Ni3SnO6 (R3)

The starting structure is that of Ni3TeO6 (R3), with Te replaced by Sn.

VASP relaxed the atoms and the lattice in PBE+U, with PBE PAW potentials (O, Ni_pv, Sn_d), a 520 eV cutoff, Gaussian smearing of 0.05 eV, U = 6.2 eV on Ni d and 5×5×5 k-points along the computed cell's own vectors. r2SCAN was run once at that geometry, with no U, from the same starting spins. The spins are collinear and spin–orbit coupling is left out, so no moment has an orbital part. An atom's moment is the part within a sphere round it, so the atoms' moments needn't add up to the cell's. In a test, such moments on V to Ni lay typically 0.2 to 0.4 μB from measured ordered moments. In a test, a search of spin orders like the one below ended with antiparallel spins for three in four known antiferromagnets, and with parallel ones for seven in eight ferromagnets.

Computing times, on virtual CPUs of a shared server
Method | k-points | Work | Runs | Total CPU time
PBE+U (VASP) | 5×5×5 | 1 cell of 10 atoms, relaxed | 10 | 68 min
r2SCAN (VASP) | 5×5×5 | 1 cell of 10 atoms, fixed geometry | 1 | 10 min
A total includes any relaxation, mostly from another method's geometry, and further runs for band edges, spin states, other properties or references, whose cells and meshes can differ.

In a metal, r2SCAN tends to overstate moments. The PBE+U formation energy is against the pure elements, each relaxed by the same method but with no U on Ni. It includes the fitted corrections of Wang et al. (2021) that the Materials Project uses: −0.687 eV for each O and −2.541 eV for each Ni. In a test on known compounds, such values lay typically 0.05 eV per atom from measured enthalpies, and over 0.18 in one case of ten. It doesn't show whether the crystal is stable against other compounds.

The crystal is trigonal (R3). Its 10-atom cell in POSCAR format:
Ni3SnO6
1.0
2.569 1.4832 4.6053
-2.569 1.4832 4.6053
0 -2.9664 4.6053
O Ni Sn
6 3 1
Direct
0.8727 0.6 0.1936
0.1936 0.8727 0.6
0.6 0.1936 0.8727
0.7015 0.0924 0.3705
0.0924 0.3705 0.7015
0.3705 0.7015 0.0924
0.9848 0.9848 0.9848
0.7846 0.7846 0.7846
0.4864 0.4864 0.4864
0.2819 0.2819 0.2819

Spin moments in μB, in the same order of atoms:
PBE+U: −0.06 −0.06 −0.06 −0.15 −0.15 −0.15 1.40 1.71 1.59 0.03
r2SCAN: 0.06 0.06 0.06 0.01 0.01 0.01 0.85 1.54 1.32 0.02

Property | Method and value
Net spin moment of the 10-atom cell | PBE+U gives 4.00 μB, r2SCAN gives 4.00 μB
Formation energy | PBE+U gives −1.324 eV/atom
Volume | PBE+U gives 10.53 Å³ per atom

In PBE+U the state given has parallel spins, and no gap or one of under 0.1 eV. Its spins started with sizes of 1 μB on Ni. The crystal was first relaxed from a start with parallel spins, and two other patterns of signs were then tried at that geometry. The first state is the one given. The nearest other had antiparallel spins that cancel, and lay 30 meV per atom of Ni above it. An order that wasn't tried may lie lower. The relaxation kept the symmetry of the atoms and their starting spins. Any distortions of under 0.02 Å were then averaged out. r2SCAN reached another spin state than PBE+U did.